Crystal record: Cd4MgZn3S2Te6 (Cm)

This crystal was built from Cd2Zn2STe3 (P3m1; itself made from ZnTe by substitution) by replacing 25% of the Zn by Mg in an ordered pattern.

Method
The geometry is from r2SCAN (VASP, 450 eV cutoff) under symmetry constraints. Single-point runs followed with the hybrid HSE06 (VASP). Values from PBEsol (VASP) follow a separate relaxation.

Computing times, on virtual CPUs of a shared Intel Xeon server
Method | k-points | One run
r2SCAN (VASP) | 6×6×6 | 11 min on 16 CPUs
PBEsol (VASP) | 6×6×6 | 2.4 min on 16 CPUs
HSE06 (VASP) | 3×3×3 | 14 min on 16 CPUs
One run is the wall time to compute the 16-atom cell from scratch, at fixed geometry with those k-points, plus any analysis of its bands, orbitals and charges, which differs between methods.

Spin-orbit coupling is left out of the properties listed below, though the crystal holds Te. The formation energy's elemental references include the S8 molecule.

Properties
Property | r2SCAN | HSE06 | PBEsol
Band gap (eV) | 0.89 | 1.28 | 0.41
Formation energy (eV/atom) | −0.649 | n/a | −0.474
Volume per atom (Å³) | 29.88 | n/a | 29.16
Harmonic-mean electron mass (m_e) | 0.148 | n/a | 0.092

In r2SCAN the gap is direct in this ordered cell; the valence edge is mainly Te p.

Stability
At 0 K, the machine-learned potential PET-OMat-S finds no imaginary vibration in a supercell of 32 atoms. Its r2SCAN energy of mixing from Cd2Zn2STe3 and Cd2Mg2STe3 in the P3m1 structure is −21 meV/atom.

Structure
The crystal is monoclinic (Cm). Its primitive cell in POSCAR format:
Cd4MgZn3S2Te6
1.0
-4.3713 0 0
0 7.566 -0.0024
-2.1856 -3.7784 -14.4544
S Mg Zn Cd Te
2 1 3 4 6
Direct
0.4764 0.5336 0.0471
0.9751 0.0132 0.0499
0.4927 0.1705 0.0146
0.9968 0.6728 0.0063
0.119 0.8812 0.762
0.6188 0.381 0.7625
0.7486 0.9197 0.5027
0.2521 0.4146 0.4959
0.3889 0.6183 0.2222
0.8869 0.1061 0.2262
0.5897 0.0768 0.8206
0.0886 0.5778 0.8228
0.2104 0.7872 0.5791
0.7106 0.2933 0.5788
0.8459 0.8172 0.3081
0.3494 0.32 0.3011